Relaxed structures: FeTaO2Se2

In FeTaO2Se2, every Se atom was replaced by S or Te. Each began in the structure of FeTaO2Se2, and the atoms and the lattice relaxed within its symmetry.

FeTaO2S2 (P2/m), held on the lattice of FeTaO2Se2, spin-polarized, relaxed in PBEsol (VASP):
{"group": "P2/m", "cell": {"a": 5.633, "b": 3.07, "c": 11.17, "beta": 103.59}, "sites": [["Fe", "1e", 0.5, 0.5, 0], ["Fe", "1f", 0, 0.5, 0.5], ["O", "2n", 0.165, 0.5, 0.3534], ["O", "2n", 0.3371, 0.5, 0.1671], ["S", "2m", 0.2221, 0, 0.9084], ["S", "2m", 0.3048, 0, 0.607], ["Ta", "2m", 0.3025, 0, 0.2724]]}
